Relaxed structures: MnFe3N

In MnFe3N, a fraction x of the Mn atoms was replaced by Ti. Every composition used one cell of 15 atoms with 3 of these sites, and the atoms and the lattice relaxed.

MnFe3N (R-3m), spin-polarized, relaxed in PBEsol (VASP):
{"group": "R-3m", "cell": {"a": 5.304, "c": 6.478}, "sites": [["Fe", "9e", 0, 0.5, 0], ["Mn", "3a", 0, 0, 0], ["N", "3b", 0, 0, 0.5]]}

TiFe3N (Pm-3m), spin-polarized, relaxed in PBEsol (VASP):
{"group": "Pm-3m", "cell": {"a": 3.703}, "sites": [["Fe", "3c", 0, 0.5, 0.5], ["N", "1b", 0.5, 0.5, 0.5], ["Ti", "1a", 0, 0, 0]]}
